Tetragonal As2OSSe from first principles

This crystal was modelled from Bi2OSSe (I-4m2; itself made from Bi2O2Se by substitution) by replacing Bi by As.

Method
Structure relaxed by PBE in the program VASP. Relaxed separately: the machine-learned potential MACE-MPA-0.

Computing times, on virtual CPUs of a shared server
Method | k-points | One run
PBE (VASP) | 9×9×9 | 60 s on 1 CPU
r2SCAN (VASP) | 9×9×9 | 3 min on 1 CPU
MACE-MPA-0 | n/a | under 1 s on 1 CPU
One run is the wall time to compute the 5-atom cell from scratch, at fixed geometry with those k-points, plus any analysis of its bands, orbitals and charges, which differs between methods.

A machine-learned potential finds that this structure, once disturbed, distorts and gains at least 414 meV per atom. The density of states is a broadened average over interpolated bands, and can be 20% or more from the value at the Fermi level itself. The orbitals' densities at the program's own Fermi level add up to more than the PBE density of states. Two such values in three are over 10% too low, and some by half. The formation energy's elemental references include the S8 molecule.

Properties
Formation energy (eV/atom): PBE gives 0.072, MACE-MPA-0 gives 0.123
Volume per atom (Å³): PBE gives 17.69, MACE-MPA-0 gives 18.48
Density of states at E_F (states/eV per atom): PBE gives 0.09
Highest phonon at Γ (cm⁻¹): MACE-MPA-0 gives 333

It has no band gap in PBE, and the states at the Fermi level are mainly Se p.

Stability
At 0 K, local-orbital PBE in the program CP2K finds it unstable, with imaginary vibration at the zone centre (down to 201i cm⁻¹). In PBE it is unstable against its elements.

Structure
The crystal is tetragonal, I-4m2 (No. 119), with a = 3.926 Å, c = 11.476 Å. Its sites are O 2d (1/2, 0, 1/4); S 2c (0, 1/2, 1/4); Se 2a (0, 0, 0); As 4e (0, 0, 0.3611).